Relaxed structures: Ca3V2O8

In Ca3V2O8, one V atom in 8 was replaced by Co, Te or Pt. All runs used one cell of 52 atoms, in which the atoms and the lattice relaxed.

Co substituting for V in Ca3V2O8 (C2/m), 1 in 8, spin-polarized, relaxed in HSE06:
52
Lattice="-2.9994 5.5156 6.0559 -2.9994 -5.5156 6.0559 9.967 0 0.4849" pbc="T T T"
O 6.848 0 0.656
Co 3.282 0 1.435
O 3.903 -1.52 1.944
O 3.903 1.52 1.944
O 1.704 0 2.09
O 9.073 -1.345 2.259
O 9.073 1.345 2.259
Ca 7.03 0 2.927
Ca -0.039 0 3.626
Ca 4.934 -2.716 3.84
Ca 4.934 2.716 3.84
O -2.082 -1.342 4.259
O -2.082 1.342 4.259
O 0.312 -2.784 4.378
O 5.243 0 4.405
O 0.312 2.784 4.378
O 2.875 -1.425 4.572
O 2.875 1.425 4.572
V -1.334 -2.737 4.889
V -1.334 2.737 4.889
V 3.664 0 5.079
O 0.075 0 5.867
O 5.368 -2.848 6.064
O 5.368 2.848 6.064
Ca -2.707 0 6.19
Ca 1.972 -2.822 6.277
Ca 1.972 2.822 6.277
O -1.453 -2.608 6.539
O -1.453 2.608 6.539
O 3.686 0 6.736
V 0.257 0 7.524
V 5.288 -2.775 7.725
V 5.288 2.775 7.725
O 1.069 -1.411 7.999
O 1.069 1.411 7.999
O -1.334 0 8.205
O 3.649 -2.82 8.263
O 6.014 -1.337 8.289
O 6.014 1.337 8.289
O 3.649 2.82 8.263
Ca -1.02 -2.782 8.742
Ca -1.02 2.782 8.742
Ca 4.059 0 8.928
Ca -3.057 0 9.785
O -5.045 -1.314 10.435
O -5.045 1.314 10.435
O 2.33 0 10.484
O -0.021 -1.434 10.58
O -0.021 1.434 10.58
V 0.729 0 11.104
O -2.255 0 11.935
Ca 3.655 0 12.483

Co substituting for V in Ca3V2O8 (C2/m), 1 in 8, spin-polarized, relaxed in PBEsol:
52
Lattice="-2.9995 5.4736 6.0712 -2.9995 -5.4736 6.0712 9.7898 0 0.398" pbc="T T T"
O 6.787 0 0.582
Co 3.23 0 1.412
O -0.826 -1.327 1.818
O -0.826 1.327 1.818
O 3.806 -1.544 1.939
O 3.806 1.544 1.939
O 1.638 0 2.043
Ca 6.873 0 2.836
Ca -0.022 0 3.648
Ca 4.837 -2.683 3.788
Ca 4.837 2.683 3.788
O 5.09 0 4.288
O 0.267 -2.793 4.394
O 0.267 2.793 4.394
O 2.701 -1.421 4.523
O 2.701 1.421 4.523
O 7.662 -1.318 4.622
O 7.662 1.318 4.622
V -1.391 -2.711 4.887
V -1.391 2.711 4.887
V 3.524 0 5.016
O -0.067 0 5.862
O 5.244 -2.838 6
O 5.244 2.838 6
Ca -2.662 0 6.217
Ca 1.893 -2.852 6.251
Ca 1.893 2.852 6.251
O -1.531 -2.538 6.55
O -1.531 2.538 6.55
O 3.608 0 6.687
V 0.21 0 7.525
V 5.16 -2.757 7.679
V 5.16 2.757 7.679
O 1.051 -1.412 7.977
O 1.051 1.412 7.977
O 3.511 -2.835 8.21
O 3.511 2.835 8.21
O 5.875 -1.312 8.269
O -1.369 0 8.252
O 5.875 1.312 8.269
Ca -1.135 -2.746 8.73
Ca -1.135 2.746 8.73
Ca 3.904 0 8.869
Ca -3.072 0 9.845
O 2.203 0 10.407
O -0.126 -1.453 10.514
O -5.096 -1.284 10.45
O -5.096 1.284 10.45
O -0.126 1.453 10.514
V 0.61 0 11.044
O -2.178 0 11.948
Ca 3.446 0 12.434

Co substituting for V in Ca3V2O8 (C2/m), 1 in 8, spin-polarized, relaxed in r2SCAN:
52
Lattice="-3.0304 5.4966 6.1285 -3.0304 -5.4966 6.1285 9.778 0 0.3461" pbc="T T T"
O 6.749 0 0.551
Co 3.226 0 1.402
O -0.828 -1.341 1.842
O -0.828 1.341 1.842
O 3.815 -1.532 1.937
O 3.815 1.532 1.937
O 1.628 0 2.016
Ca 6.833 0 2.816
Ca -0.013 0 3.679
Ca 4.829 -2.706 3.801
Ca 4.829 2.706 3.801
O 5.074 0 4.344
O 0.236 -2.793 4.408
O 0.236 2.793 4.408
O 2.673 -1.417 4.528
O 2.673 1.417 4.528
O 7.616 -1.333 4.612
O 7.616 1.333 4.612
V -1.416 -2.726 4.915
V -1.416 2.726 4.915
V 3.492 0 5.036
O -0.06 0 5.904
O 5.194 -2.838 6.031
O 5.194 2.838 6.031
Ca -2.757 0 6.238
Ca 1.853 -2.849 6.286
Ca 1.853 2.849 6.286
O -1.54 -2.58 6.581
O -1.54 2.58 6.581
O 3.548 0 6.708
V 0.178 0 7.572
V 5.115 -2.767 7.71
V 5.115 2.767 7.71
O 1.013 -1.41 8.042
O 1.013 1.41 8.042
O 3.468 -2.839 8.245
O 3.468 2.839 8.245
O 5.83 -1.323 8.293
O -1.409 0 8.277
O 5.83 1.323 8.293
Ca -1.189 -2.762 8.782
Ca -1.189 2.762 8.782
Ca 3.813 0 8.908
Ca -3.106 0 9.9
O -5.157 -1.298 10.529
O 2.131 0 10.499
O -5.157 1.298 10.529
O -0.202 -1.449 10.591
O -0.202 1.449 10.591
V 0.534 0 11.127
O -2.29 0 12.044
Ca 3.424 0 12.521

Te substituting for V in Ca3V2O8 (C2/m), 1 in 8, spin-polarized, relaxed in HSE06:
52
Lattice="-3.1364 5.5835 6.1169 -3.1364 -5.5835 6.1169 9.8835 0 0.2208" pbc="T T T"
Ca 9.649 0 0.22
O 7.004 0 0.46
Te 3.391 0 1.567
O 1.416 0 1.76
O 4.632 -1.415 1.852
O 4.632 1.415 1.852
O 8.861 -1.413 2.066
O 8.861 1.413 2.066
Ca 6.648 0 2.696
Ca -0.143 0 3.543
Ca 4.873 -2.89 3.686
Ca 4.873 2.89 3.686
O 2.762 -1.424 4.195
O 2.762 1.424 4.195
O 0.16 -2.767 4.417
O 0.16 2.767 4.417
O 7.591 -1.404 4.503
O 7.591 1.404 4.503
O 5.111 0 4.579
V -1.491 -2.772 4.912
V 3.447 0 4.871
V -1.491 2.772 4.912
O -0.14 0 5.824
O 5.077 -2.755 5.941
O 5.077 2.755 5.941
Ca -2.959 0 6.12
Ca 1.942 -2.62 6.208
Ca 1.942 2.62 6.208
O 3.068 0 6.502
O -1.589 -2.696 6.567
O -1.589 2.696 6.567
V 0.027 0 7.484
V 5.079 -2.709 7.604
V 5.079 2.709 7.604
O -3.917 -1.353 7.928
O -3.917 1.353 7.928
O 0.769 -1.45 7.977
O 0.769 1.45 7.977
O 3.479 -2.421 8.149
O 3.479 2.421 8.149
O -1.532 0 8.209
Ca 3.691 0 8.725
Ca -1.484 -2.509 8.788
Ca -1.484 2.509 8.788
Ca -3.395 0 9.906
O 1.992 0 10.341
O -5.335 -1.346 10.505
O -5.335 1.346 10.505
O -0.358 -1.447 10.622
O -0.358 1.447 10.622
V 0.429 0 11.07
O -2.789 0 11.991

Te substituting for V in Ca3V2O8 (C2/m), 1 in 8, spin-polarized, relaxed in PBEsol:
52
Lattice="-3.1137 5.5468 6.1056 -3.1137 -5.5468 6.1056 9.7715 0 0.1995" pbc="T T T"
Ca 9.516 0 0.195
O 6.984 0 0.448
Te 3.372 0 1.569
O 1.387 0 1.744
O 4.652 -1.414 1.859
O 4.652 1.414 1.859
O 8.788 -1.393 2.059
O 8.788 1.393 2.059
Ca 6.567 0 2.669
Ca -0.133 0 3.545
Ca 4.825 -2.885 3.663
Ca 4.825 2.885 3.663
O 2.721 -1.424 4.122
O 2.721 1.424 4.122
O 0.167 -2.721 4.431
O 7.457 -1.387 4.421
O 7.457 1.387 4.421
O 0.167 2.721 4.431
O 5.07 0 4.598
V 3.392 0 4.838
V -1.505 -2.741 4.894
V -1.505 2.741 4.894
O -0.278 0 5.81
O 4.988 -2.731 5.901
O 4.988 2.731 5.901
Ca -2.877 0 6.107
Ca 1.942 -2.589 6.189
Ca 1.942 2.589 6.189
O 2.931 0 6.471
O -1.657 -2.631 6.559
O -1.657 2.631 6.559
V -0.006 0 7.476
V 5.022 -2.684 7.579
V 5.022 2.684 7.579
O 0.736 -1.473 7.947
O -3.858 -1.323 7.936
O -3.858 1.323 7.936
O 0.736 1.473 7.947
O 3.417 -2.369 8.128
O 3.417 2.369 8.128
O -1.542 0 8.257
Ca 3.647 0 8.672
Ca -1.51 -2.497 8.764
Ca -1.51 2.497 8.764
Ca -3.374 0 9.9
O 1.957 0 10.266
O -5.31 -1.319 10.475
O -5.31 1.319 10.475
O -0.388 -1.462 10.588
O -0.388 1.462 10.588
V 0.4 0 11.028
O -2.728 0 11.952

Te substituting for V in Ca3V2O8 (C2/m), 1 in 8, spin-polarized, relaxed in r2SCAN:
52
Lattice="-3.1365 5.5676 6.1501 -3.1365 -5.5676 6.1501 9.7962 0 0.1772" pbc="T T T"
Ca 9.545 0 0.173
O 6.979 0 0.428
Te 3.376 0 1.566
O 1.396 0 1.743
O 4.634 -1.413 1.852
O 4.634 1.413 1.852
O 8.81 -1.403 2.053
O 8.81 1.403 2.053
Ca 6.586 0 2.664
Ca -0.12 0 3.573
Ca 4.843 -2.884 3.681
Ca 4.843 2.884 3.681
O 2.698 -1.426 4.167
O 2.698 1.426 4.167
O 0.143 -2.739 4.445
O 7.46 -1.401 4.44
O 7.46 1.401 4.44
O 0.143 2.739 4.445
O 5.056 0 4.591
V -1.522 -2.758 4.924
V 3.382 0 4.864
V -1.522 2.758 4.924
O 4.992 -2.747 5.935
O -0.257 0 5.851
O 4.992 2.747 5.935
Ca -2.919 0 6.148
Ca 1.918 -2.606 6.219
Ca 1.918 2.606 6.219
O 2.959 0 6.504
O -1.653 -2.656 6.59
O -1.653 2.656 6.59
V -0.009 0 7.521
V 5.02 -2.698 7.613
V 5.02 2.698 7.613
O 0.734 -1.467 8
O -3.883 -1.338 7.993
O -3.883 1.338 7.993
O 0.734 1.467 8
O 3.417 -2.393 8.165
O 3.417 2.393 8.165
O -1.554 0 8.286
Ca 3.623 0 8.727
Ca -1.537 -2.514 8.812
Ca -1.537 2.514 8.812
Ca -3.384 0 9.966
O 1.924 0 10.341
O -5.355 -1.329 10.548
O -5.355 1.329 10.548
O -0.429 -1.455 10.649
O -0.429 1.455 10.649
V 0.363 0 11.094
O -2.791 0 12.047

Pt substituting for V in Ca3V2O8 (C2/m), 1 in 8, spin-polarized, relaxed in HSE06:
52
Lattice="-3.0333 5.5721 6.0791 -3.0333 -5.5721 6.0791 9.918 0 0.4064" pbc="T T T"
O 6.979 0 0.527
Pt 3.215 0 1.396
O -0.82 -1.377 1.767
O -0.82 1.377 1.767
O 1.744 0 2.489
Ca 6.996 0 2.809
Ca 4.839 -2.723 3.74
Ca -0.145 0 3.691
Ca 4.839 2.723 3.74
O 5.11 0 4.074
O 0.232 -2.842 4.507
O 0.232 2.842 4.507
O 2.831 -1.447 4.585
O 7.787 -1.362 4.62
O 2.831 1.447 4.585
O 7.787 1.362 4.62
V -1.438 -2.736 4.942
V -1.438 2.736 4.942
V 3.646 0 4.977
O -0.072 0 5.905
O 5.303 -2.833 6.024
O 5.303 2.833 6.024
Ca 1.991 -2.858 6.248
Ca 1.991 2.858 6.248
Ca -2.674 0 6.299
O -1.659 -2.467 6.566
O 3.922 0 6.612
O -1.659 2.467 6.566
V 0.257 0 7.544
V 5.237 -2.806 7.687
V 5.237 2.806 7.687
O 0.566 -3.773 7.836
O 0.566 3.773 7.836
O 1.174 -1.356 7.939
O 1.174 1.356 7.939
O 3.589 -2.939 8.198
O 3.589 2.939 8.198
O 5.922 -1.373 8.334
O -1.324 0 8.311
O 5.922 1.373 8.334
Ca -1.281 -2.745 8.777
Ca 3.948 0 8.839
Ca -1.281 2.745 8.777
Ca -3.126 0 9.94
O 2.224 0 10.387
O -0.065 -1.467 10.515
O -0.065 1.467 10.515
O -5.131 -1.327 10.562
O -5.131 1.327 10.562
V 0.642 0 11.03
O -1.885 0 11.987
Ca 3.422 0 12.407

Pt substituting for V in Ca3V2O8 (C2/m), 1 in 8, spin-polarized, relaxed in PBEsol:
52
Lattice="-3.0509 5.5414 6.1559 -3.0509 -5.5414 6.1559 9.5755 0 0.2116" pbc="T T T"
O 6.755 0 0.363
Pt 3.081 0 1.351
O -0.667 -1.369 1.843
O -0.667 1.369 1.843
O 1.687 0 2.57
Ca 6.676 0 2.608
Ca 4.616 -2.705 3.659
Ca 4.616 2.705 3.659
Ca -0.184 0 3.784
O 4.823 0 3.86
O 7.354 -1.323 4.427
O 7.354 1.323 4.427
O 0.116 -2.8 4.565
O 2.601 -1.456 4.579
O 2.601 1.456 4.579
O 0.116 2.8 4.565
V 3.451 0 4.894
V -1.558 -2.699 4.982
V -1.558 2.699 4.982
O 4.988 -2.833 5.953
O -0.139 0 5.953
O 4.988 2.833 5.953
Ca 1.829 -2.918 6.224
Ca 1.829 2.918 6.224
Ca -2.762 0 6.396
O 3.96 0 6.499
O -1.795 -2.382 6.617
O -1.795 2.382 6.617
V 4.958 -2.812 7.636
V 0.226 0 7.59
V 4.958 2.812 7.636
O 0.338 -3.709 7.832
O 0.338 3.709 7.832
O 1.255 -1.326 7.946
O 1.255 1.326 7.946
O -3.961 -1.376 8.123
O -3.961 1.376 8.123
O 3.323 -3.049 8.156
O 3.323 3.049 8.156
O -1.35 0 8.346
Ca 3.41 0 8.659
Ca -1.59 -2.822 8.81
Ca -1.59 2.822 8.81
Ca -3.259 0 10.026
O 1.896 0 10.369
O -0.353 -1.492 10.463
O -0.353 1.492 10.463
O -5.265 -1.325 10.653
O -5.265 1.325 10.653
V 0.316 0 11.006
O -2.025 0 12.074
Ca 3.07 0 12.37

Pt substituting for V in Ca3V2O8 (C2/m), 1 in 8, spin-polarized, relaxed in r2SCAN:
52
Lattice="-3.0713 5.5625 6.1888 -3.0713 -5.5625 6.1888 9.6276 0 0.2069" pbc="T T T"
O 6.79 0 0.359
Pt 3.088 0 1.354
O -0.685 -1.38 1.852
O -0.685 1.38 1.852
O 1.683 0 2.553
Ca 6.709 0 2.621
Ca 4.65 -2.717 3.679
Ca 4.65 2.717 3.679
Ca -0.184 0 3.805
O 4.839 0 3.88
O 7.385 -1.338 4.452
O 7.385 1.338 4.452
O 0.107 -2.804 4.58
O 2.614 -1.45 4.609
O 2.614 1.45 4.609
O 0.107 2.804 4.58
V 3.47 0 4.925
V -1.567 -2.711 5.006
V -1.567 2.711 5.006
O 5.019 -2.841 5.99
O -0.144 0 5.983
O 5.019 2.841 5.99
Ca 1.824 -2.924 6.254
Ca 1.824 2.924 6.254
Ca -2.811 0 6.417
O 3.986 0 6.527
O -1.799 -2.406 6.64
O -1.799 2.406 6.64
V 0.213 0 7.62
V 4.979 -2.82 7.671
V 4.979 2.82 7.671
O 0.344 -3.735 7.881
O 0.344 3.735 7.881
O 1.235 -1.327 7.982
O 1.235 1.327 7.982
O 3.342 -3.044 8.188
O -3.984 -1.388 8.163
O -3.984 1.388 8.163
O 3.342 3.044 8.188
O -1.363 0 8.377
Ca 3.433 0 8.708
Ca -1.595 -2.826 8.852
Ca -1.595 2.826 8.852
Ca -3.264 0 10.067
O 1.902 0 10.428
O -0.356 -1.488 10.527
O -0.356 1.488 10.527
O -5.292 -1.335 10.711
O -5.292 1.335 10.711
V 0.322 0 11.066
O -2.059 0 12.146
Ca 3.093 0 12.438
